Computed properties of Y5InN6 (C2/m)

Y5InN6 was derived from Sc5InN6 (C2/m; itself made from ScN by substitution) by replacing Sc by Y.

Method
Structure relaxed by PBEsol in the program VASP. Also run on that structure: the hybrid r2SCAN0 (VASP) and SCAN (VASP). Relaxed separately: the machine-learned potential PET-MAD-S 1.6.

Computing times, on virtual CPUs of a shared server
Method | k-points | One run
PBEsol (VASP) | 6×6×5 | 3.5 min on 4 CPUs
SCAN (VASP) | 6×6×5 | 12 min on 4 CPUs
r2SCAN0 (VASP) | 3×3×3 | 19 min on 8 CPUs
PET-MAD-S 1.6 | n/a | under 1 s on 1 CPU
One run is the wall time to compute the 12-atom cell from scratch, at fixed geometry with those k-points, plus any analysis of its bands, orbitals and charges, which differs between methods.

The r2SCAN0 k-mesh misses a band edge, which was reached by a step of 0.58 eV along the PBEsol bands.

Structure
data_Y5InN6
_symmetry_space_group_name_H-M 'C2/m'
_symmetry_Int_Tables_number 12
_cell_length_a 5.916
_cell_length_b 10.234
_cell_length_c 5.913
_cell_angle_alpha 90
_cell_angle_beta 109.57
_cell_angle_gamma 90
loop_
_atom_site_label
_atom_site_fract_x
_atom_site_fract_y
_atom_site_fract_z
N1 0.7547 0 0.2441
N2 0.2466 0.1697 0.2482
Y1 0 0.3342 0
Y2 0 0 0
Y3 0 0.1671 0.5
In1 0 0.5 0.5

Y has 6 N at 2.36 to 2.42 Å; In has 6 N at 2.45 to 2.47 Å.

Properties
Property | Method and value
Band gap (eV) | PBEsol gives 0.79, r2SCAN0 gives 2.89, SCAN gives 1.30
Formation energy (eV/atom) | PBEsol gives −1.542, PET-MAD-S 1.6 gives −1.668
Volume per atom (Å³) | PBEsol gives 14.05, PET-MAD-S 1.6 gives 14.43
Bulk modulus (GPa) | PET-MAD-S 1.6 gives 156
Harmonic-mean electron mass (m_e) | PBEsol gives 0.281, SCAN gives 0.320
Harmonic-mean hole mass (m_e) | PBEsol gives 0.45, SCAN gives 0.50

In PBEsol the gap is indirect; the valence edge is mainly N p; the conduction edge is mainly Y d.

Stability
At 0 K, PET-MAD-S 1.6 finds no imaginary vibration at the zone centre.